Relaxed structures: Pd9In2Sb

One point defect at a time was put into Pd9In2Sb: Pd vacancy (site 4 of 4); In-on-Pd antisite (site 4 of 4). The perfect cell has 24 atoms. Its lattice was held, and the atoms relaxed.

Pd9In2Sb (P4/mmm), relaxed in r2SCAN+D3(BJ):
{"group": "P4/mmm", "cell": {"a": 3.971, "c": 11.99}, "sites": [["In", "2h", 0.5, 0.5, 0.3357], ["Pd", "1a", 0, 0, 0], ["Pd", "2e", 0, 0.5, 0.5], ["Pd", "2g", 0, 0, 0.3314], ["Pd", "4i", 0, 0.5, 0.1654], ["Sb", "1c", 0.5, 0.5, 0]]}

A neutral Pd vacancy (site 4 of 4) in Pd9In2Sb (P4/mmm), 24-atom cell, relaxed in r2SCAN:
23
Lattice="-3.9956 3.9956 0 3.9956 3.9956 0 0 -3.9956 -12.061" pbc="T T T"
Pd 0 -3.776 -12.005
Pd 0 -0.22 -12.005
Sb -1.941 1.998 -12.035
Sb 1.941 1.998 -12.035
Pd -1.998 0 -10.053
Pd 1.998 0 -10.053
Pd 0 1.998 -10.122
Pd 0 0.002 -8.093
In -2.026 1.998 -8.054
In 2.026 1.998 -8.054
Pd 0 3.994 -8.093
Pd 0 -1.998 -6.077
Pd -1.998 0 -6.054
Pd 1.998 0 -6.054
Pd 0 1.998 -6.025
In -1.984 1.998 -4.057
In 1.984 1.998 -4.057
Pd 0 -0.065 -3.994
Pd 0 4.061 -3.994
Pd 0 1.998 -2.093
Pd -1.998 3.996 -1.955
Pd 1.998 3.996 -1.955
Pd 0 5.993 -1.871

A neutral Pd vacancy (site 4 of 4) in Pd9In2Sb (P4/mmm), 24-atom cell, relaxed in PBEsol:
23
Lattice="-3.9681 3.9681 0 3.9681 3.9681 0 0 -3.9681 -11.9591" pbc="T T T"
Pd 0 -3.81 -11.913
Pd 0 -0.158 -11.913
Sb -1.951 1.984 -11.93
Sb 1.951 1.984 -11.93
Pd -1.984 0 -9.972
Pd 1.984 0 -9.972
Pd 0 1.984 -10.023
Pd 0 0.004 -8.023
In -2.018 1.984 -7.99
In 2.018 1.984 -7.99
Pd 0 3.964 -8.023
Pd 0 -1.984 -6.017
Pd -1.984 0 -6.003
Pd 1.984 0 -6.003
Pd 0 1.984 -5.98
Pd 0 -0.046 -3.96
In -1.974 1.984 -4.019
In 1.974 1.984 -4.019
Pd 0 4.014 -3.96
Pd 0 1.984 -2.038
Pd -1.984 3.968 -1.945
Pd 1.984 3.968 -1.945
Pd 0 5.952 -1.879

A neutral Pd vacancy (site 4 of 4) in Pd9In2Sb (P4/mmm), 24-atom cell, relaxed in r2SCAN+D3(BJ):
23
Lattice="-3.9712 3.9712 0 3.9712 3.9712 0 0 -3.9712 -11.9896" pbc="T T T"
Sb -1.932 1.986 -11.961
Sb 1.932 1.986 -11.961
Pd 0 -3.763 -11.931
Pd 0 -0.208 -11.931
Pd 0 1.986 -10.054
Pd -1.986 0 -9.994
Pd 1.986 0 -9.994
Pd 0 -0.005 -8.048
In -2.016 1.986 -8.011
In 2.016 1.986 -8.011
Pd 0 3.976 -8.048
Pd 0 -1.986 -6.036
Pd -1.986 0 -6.019
Pd 1.986 0 -6.019
Pd 0 1.986 -5.996
Pd 0 -0.058 -3.972
In -1.972 1.986 -4.03
In 1.972 1.986 -4.03
Pd 0 4.03 -3.972
Pd 0 1.986 -2.07
Pd -1.986 3.971 -1.945
Pd 1.986 3.971 -1.945
Pd 0 5.957 -1.868

A neutral In-on-Pd antisite (site 4 of 4) in Pd9In2Sb (P4/mmm), 24-atom cell, relaxed in r2SCAN:
24
Lattice="-3.9956 3.9956 0 3.9956 3.9956 0 0 -3.9956 -12.061" pbc="T T T"
Pd 0 -3.861 -12.028
Pd 0 -0.135 -12.028
Pd 0 1.998 -10.103
In 0 -1.998 -9.972
Pd -1.998 0 -10.045
Pd 1.998 0 -10.045
Pd 0 -0.078 -8.045
Pd 0 4.073 -8.045
In -1.85 1.998 -7.906
In 1.85 1.998 -7.906
Pd 0 1.998 -5.961
Pd -1.998 3.996 -6.013
Pd 1.998 3.996 -6.013
Pd 0 5.993 -6.022
In -1.999 1.998 -4.066
In 1.999 1.998 -4.066
Pd 0 -0.01 -4.007
Pd 0 4.005 -4.007
Pd 0 1.998 -2.053
Pd 0 5.993 -2.052
Pd -1.998 3.996 -2.012
Pd 1.998 3.996 -2.012
Sb -1.86 5.993 -0.162
Sb 1.86 5.993 -0.162

A neutral In-on-Pd antisite (site 4 of 4) in Pd9In2Sb (P4/mmm), 24-atom cell, relaxed in PBEsol:
24
Lattice="-3.9681 3.9681 0 3.9681 3.9681 0 0 -3.9681 -11.9591" pbc="T T T"
Pd 0 -3.837 -11.933
Pd 0 -0.131 -11.933
Pd -1.984 0 -9.965
Pd 1.984 0 -9.965
Pd 0 1.984 -10.021
In 0 -1.984 -9.884
Pd 0 -0.067 -7.975
Pd 0 4.035 -7.975
In -1.846 1.984 -7.842
In 1.846 1.984 -7.842
Pd -1.984 3.968 -5.961
Pd 1.984 3.968 -5.961
Pd 0 5.952 -5.976
Pd 0 1.984 -5.912
Pd 0 -0.01 -3.974
In -1.986 1.984 -4.028
In 1.986 1.984 -4.028
Pd 0 3.978 -3.974
Pd 0 1.984 -2.031
Pd -1.984 3.968 -1.994
Pd 1.984 3.968 -1.994
Pd 0 5.952 -2.032
Sb -1.847 5.952 -0.152
Sb 1.847 5.952 -0.152

A neutral In-on-Pd antisite (site 4 of 4) in Pd9In2Sb (P4/mmm), 24-atom cell, relaxed in r2SCAN+D3(BJ):
24
Lattice="-3.9712 3.9712 0 3.9712 3.9712 0 0 -3.9712 -11.9896" pbc="T T T"
Pd 0 -3.84 -11.96
Pd 0 -0.131 -11.96
Pd -1.986 0 -9.988
Pd 1.986 0 -9.988
Pd 0 1.986 -10.04
In 0 -1.986 -9.914
Pd 0 -0.076 -7.997
Pd 0 4.047 -7.997
In -1.843 1.986 -7.863
In 1.843 1.986 -7.863
Pd -1.986 3.971 -5.977
Pd 1.986 3.971 -5.977
Pd 0 5.957 -5.987
Pd 0 1.986 -5.928
Pd 0 -0.01 -3.984
In -1.987 1.986 -4.039
In 1.987 1.986 -4.039
Pd 0 3.981 -3.984
Pd 0 1.986 -2.039
Pd -1.986 3.971 -2.002
Pd 1.986 3.971 -2.002
Pd 0 5.957 -2.037
Sb -1.851 5.957 -0.155
Sb 1.851 5.957 -0.155
